Relaxed structures: Pt2Se3Te

One point defect at a time was put into a sheet of Pt2Se3Te: Te-on-Pt antisite (next to 6 Se); Te vacancy; Pt-on-Te antisite. The perfect cell has 24 atoms. Its lattice was held, and the atoms relaxed.

A sheet of Pt2Se3Te, relaxed in PBEsol:
24
Lattice="7.6217 0 0 -3.8109 6.6006 0 0 0 20.5456" pbc="T T F"
Se 0 0 6.438
Se 3.811 0 6.438
Se -1.905 3.3 6.438
Se 1.905 3.3 6.438
Pt 1.905 1.1 7.692
Pt 5.716 1.1 7.692
Pt 0 4.4 7.692
Pt 3.811 4.4 7.692
Se 0 2.2 8.915
Se 3.811 2.2 8.915
Se -1.905 5.501 8.915
Se 1.905 5.501 8.915
Te 0 0 11.409
Te 3.811 0 11.409
Te -1.905 3.3 11.409
Te 1.905 3.3 11.409
Pt 1.905 1.1 12.811
Pt 5.716 1.1 12.811
Pt 0 4.4 12.811
Pt 3.811 4.4 12.811
Se 0 2.2 14.11
Se 3.811 2.2 14.11
Se -1.905 5.501 14.11
Se 1.905 5.501 14.11

A neutral Te-on-Pt antisite (next to 6 Se) in a sheet of Pt2Se3Te, 24-atom cell, relaxed in PBEsol:
24
Lattice="7.6217 0 0 -3.8109 6.6006 0 0 0 20.5456" pbc="T T F"
Se 1.905 3.606 6.209
Se 0.265 6.448 6.209
Se 3.546 6.448 6.209
Se -1.905 3.3 6.407
Te 1.905 1.1 7.453
Pt 5.716 1.098 7.67
Pt 0.002 4.402 7.67
Pt 3.809 4.402 7.67
Se 1.905 5.501 8.927
Se -0.105 2.261 9.011
Se 3.916 2.261 9.011
Se -1.905 5.379 9.011
Te -1.905 3.3 11.478
Te 1.905 3.308 11.463
Te 0.006 6.597 11.463
Te 3.804 6.597 11.463
Pt 1.905 1.1 12.858
Pt 5.716 1.091 12.88
Pt 0.008 4.405 12.88
Pt 3.803 4.405 12.88
Se 0.003 2.199 14.165
Se 3.808 2.199 14.165
Se -1.905 5.504 14.165
Se 1.905 5.501 14.185

A neutral Te vacancy in a sheet of Pt2Se3Te, 24-atom cell, relaxed in PBEsol:
23
Lattice="7.6217 0 0 -3.8109 6.6006 0 0 0 20.5456" pbc="T T F"
Se 0 0 6.46
Se -1.895 3.306 6.452
Se 1.895 3.306 6.452
Se 0 6.588 6.452
Pt 1.909 1.102 7.696
Pt 5.713 1.102 7.696
Pt 0 4.4 7.705
Pt 3.811 4.397 7.696
Se 0 2.2 8.936
Se 3.811 2.2 8.916
Se -1.905 5.5 8.936
Se 1.905 5.5 8.936
Te -1.905 3.301 11.408
Te 1.905 3.301 11.408
Te 0 6.6 11.408
Pt 1.88 1.085 12.843
Pt 5.742 1.085 12.843
Pt 0 4.4 12.824
Pt 3.811 4.43 12.843
Se 3.811 2.2 13.968
Se 0 2.163 14.082
Se -1.937 5.519 14.082
Se 1.937 5.519 14.082

A neutral Pt-on-Te antisite in a sheet of Pt2Se3Te, 24-atom cell, relaxed in PBEsol:
24
Lattice="7.6217 0 0 -3.8109 6.6006 0 0 0 20.5456" pbc="T T F"
Se 0 0 6.508
Se -1.863 3.325 6.562
Se 1.863 3.325 6.562
Se 0 6.551 6.562
Pt 1.907 1.101 7.758
Pt 5.715 1.101 7.758
Pt 3.811 4.399 7.758
Pt 0 4.4 7.865
Se 3.811 2.2 8.973
Se 0 2.104 9.063
Se -1.989 5.549 9.063
Se 1.989 5.549 9.063
Pt 0 0 11.22
Te -1.9 3.304 11.332
Te 1.9 3.304 11.332
Te 0 6.594 11.332
Pt 1.871 1.08 12.71
Pt 5.75 1.08 12.71
Pt 0 4.4 12.748
Pt 3.811 4.44 12.71
Se 3.811 2.2 13.93
Se 0 2.164 13.994
Se -1.936 5.518 13.994
Se 1.936 5.518 13.994
